Relaxed structures: Al2CS

Films of Al2CS with (11-20) faces were cut to different thicknesses. Each has the bulk's composition, and bare surfaces. Indices refer to the conventional cell of the ordered crystal (R3m). The in-plane lattice was held at the bulk's, and all atoms relaxed.

The (11-20) surface of Al2CS (R3m), 3.5 Å film, relaxed in PBE (GPAW):
8
Lattice="6.3956 -0.0031 0 -1.8691 5.694 0 0 0 14.7277" pbc="T T F"
S 5.192 0.537 6.175
Al 3.101 0.217 6.939
Al -0.078 2.27 7.109
C 0.641 4.088 7.132
C 1.576 1.241 7.595
Al -1.012 5.117 7.619
Al 2.166 3.064 7.789
S 4.257 3.384 8.553

The (11-20) surface of Al2CS (R3m), 6.9 Å film, relaxed in PBE (GPAW):
16
Lattice="6.3956 -0.0031 0 -1.8691 5.694 0 0 0 18.1831" pbc="T T F"
S 5.302 0.672 6.28
C 1.199 3.624 6.534
Al -0.482 2.848 6.612
Al 1.241 5.47 6.976
Al 0.281 0.147 8.104
Al 1.867 2.793 8.188
S 4.334 3.558 8.198
C 2.102 0.806 8.258
C 1.167 3.653 9.925
S 5.268 0.711 9.985
Al 0.932 5.64 9.995
Al -0.654 2.994 10.079
Al 2.175 2.623 11.207
Al 0.453 0.001 11.571
C 2.133 0.777 11.649
S 4.368 3.519 11.903

The (11-20) surface of Al2CS (R3m), 10.4 Å film, relaxed in PBE (GPAW):
24
Lattice="6.3956 -0.0031 0 -1.8691 5.694 0 0 0 21.6385" pbc="T T F"
S 5.315 0.655 6.237
Al -0.442 2.819 6.576
C 1.236 3.594 6.576
Al 1.266 5.444 6.998
Al 0.298 0.129 8.057
S 4.334 3.547 8.119
C 2.11 0.778 8.274
Al 1.891 2.772 8.256
S 5.317 0.72 9.911
Al -0.62 3.013 9.919
C 1.206 3.629 9.961
Al 0.919 5.625 10.001
Al 1.853 2.778 11.638
Al 0.314 0.166 11.72
C 2.141 0.782 11.678
S 4.383 3.567 11.727
C 1.176 3.625 13.364
Al 0.956 5.619 13.382
S 5.268 0.7 13.519
Al -0.637 2.976 13.582
Al 2.2 2.597 14.64
C 2.171 0.747 15.063
Al -1.376 5.666 15.063
S 4.38 3.502 15.401

The (11-20) surface of Al2CS (R3m), 13.8 Å film, relaxed in PBE (GPAW):
32
Lattice="6.3956 -0.0031 0 -1.8691 5.694 0 0 0 25.0938" pbc="T T F"
S 5.332 0.646 6.216
Al -0.419 2.807 6.565
C 1.257 3.583 6.593
Al 1.289 5.434 7.011
Al 0.316 0.118 8.035
S 4.349 3.538 8.091
C 2.126 0.764 8.288
Al 1.909 2.759 8.275
S 5.318 0.717 9.869
Al -0.598 3.005 9.882
C 1.228 3.61 9.986
Al 0.924 5.606 10.021
Al 0.307 0.153 11.663
C 2.126 0.764 11.697
Al 1.862 2.77 11.695
S 4.359 3.562 11.655
S 5.294 0.715 13.439
Al -0.627 3 13.431
C 1.192 3.611 13.397
Al 0.928 5.617 13.399
C 2.162 0.763 15.108
Al 1.858 2.759 15.073
Al 0.337 0.158 15.212
S 4.383 3.564 15.224
C 1.191 3.611 16.806
Al 0.974 5.606 16.819
S 5.284 0.691 17.003
Al -0.619 2.965 17.059
Al 2.223 2.587 18.082
C 2.191 0.736 18.501
Al -1.353 5.654 18.529
S 4.398 3.493 18.878
